Relaxed structures: Ru5Co

The amount of Ni in Ru5Co was varied, by putting it in place of one Co atom in cells of 36 and 24 atoms. In each cell the atoms and the lattice relaxed.

Ru5Co (P-3m1), spin-polarized, relaxed in PBEsol:
{"group": "P-3m1", "cell": {"a": 2.672, "c": 25.006}, "sites": [["Co", "2d", "1/3", "2/3", 0.1221], ["Ru", "2d", "1/3", "2/3", 0.2867], ["Ru", "2d", "1/3", "2/3", 0.4575], ["Ru", "2d", "1/3", "2/3", 0.6279], ["Ru", "2d", "1/3", "2/3", 0.7976], ["Ru", "2d", "1/3", "2/3", 0.9582]]}

Ru5Co (P-3m1), spin-polarized, relaxed in HSE06 (doubtful):
{"group": "P-3m1", "cell": {"a": 2.684, "c": 25.338}, "sites": [["Co", "2d", "1/3", "2/3", 0.1262], ["Ru", "2d", "1/3", "2/3", 0.2911], ["Ru", "2d", "1/3", "2/3", 0.4585], ["Ru", "2d", "1/3", "2/3", 0.6251], ["Ru", "2d", "1/3", "2/3", 0.7903], ["Ru", "2d", "1/3", "2/3", 0.9606]]}

Ni substituting for Co in Ru5Co (P-3m1), 16.7% Ni, spin-polarized, relaxed in PBEsol:
{"group": "P31m", "cell": {"a": 4.63, "c": 25.011}, "sites": [["Co", "2b", "1/3", "2/3", 0.8779], ["Co", "3c", 0, 0.6666, 0.1222], ["Ni", "1a", 0, 0, 0.8779], ["Ru", "1a", 0, 0, 0.042], ["Ru", "1a", 0, 0, 0.2024], ["Ru", "1a", 0, 0, 0.3721], ["Ru", "1a", 0, 0, 0.5424], ["Ru", "1a", 0, 0, 0.7132], ["Ru", "2b", "1/3", "2/3", 0.0421], ["Ru", "2b", "1/3", "2/3", 0.2025], ["Ru", "2b", "1/3", "2/3", 0.3721], ["Ru", "2b", "1/3", "2/3", 0.5423], ["Ru", "2b", "1/3", "2/3", 0.7132], ["Ru", "3c", 0, 0.6661, 0.9587], ["Ru", "3c", 0, 0.6661, 0.7972], ["Ru", "3c", 0, 0.6666, 0.4575], ["Ru", "3c", 0, 0.6666, 0.2867], ["Ru", "3c", 0, 0.6667, 0.6278]]}

Ni substituting for Co in Ru5Co (P-3m1), 16.7% Ni, spin-polarized, relaxed in HSE06 (doubtful):
{"group": "P31m", "cell": {"a": 4.654, "c": 25.194}, "sites": [["Co", "2b", "1/3", "2/3", 0.8754], ["Co", "3c", 0, 0.6715, 0.1248], ["Ni", "1a", 0, 0, 0.8768], ["Ru", "1a", 0, 0, 0.0418], ["Ru", "1a", 0, 0, 0.2081], ["Ru", "1a", 0, 0, 0.3737], ["Ru", "1a", 0, 0, 0.5411], ["Ru", "1a", 0, 0, 0.7093], ["Ru", "2b", "1/3", "2/3", 0.0421], ["Ru", "2b", "1/3", "2/3", 0.2071], ["Ru", "2b", "1/3", "2/3", 0.3734], ["Ru", "2b", "1/3", "2/3", 0.5409], ["Ru", "2b", "1/3", "2/3", 0.7095], ["Ru", "3c", 0, 0.6668, 0.2893], ["Ru", "3c", 0, 0.667, 0.4578], ["Ru", "3c", 0, 0.6671, 0.6255], ["Ru", "3c", 0, 0.6687, 0.962], ["Ru", "3c", 0, 0.671, 0.7913]]}

Ni substituting for Co in Ru5Co (P-3m1), 25% Ni, spin-polarized, relaxed in PBEsol:
24
Lattice="2.673 0 0 -1.3365 2.3149 0 0 0 50.0454" pbc="T T T"
Ru 1.337 0.772 1.021
Ni 0 1.543 3.056
Ru 1.337 0.772 5.092
Ru 0 1.543 7.18
Ru 1.337 0.772 9.317
Ru 0 1.543 11.457
Ru 1.337 0.772 13.582
Ru 0 1.543 15.716
Ru 1.337 0.772 17.853
Ru 0 1.543 19.961
Co 1.337 0.772 21.969
Ru 0 1.543 23.98
Ru 1.337 0.772 26.069
Co 0 1.543 28.079
Ru 1.337 0.772 30.087
Ru 0 1.543 32.195
Ru 1.337 0.772 34.331
Ru 0 1.543 36.465
Ru 1.337 0.772 38.593
Ru 0 1.543 40.729
Ru 1.337 0.772 42.864
Ru 0 1.543 44.97
Co 1.337 0.772 46.984
Ru 0 1.543 48.995
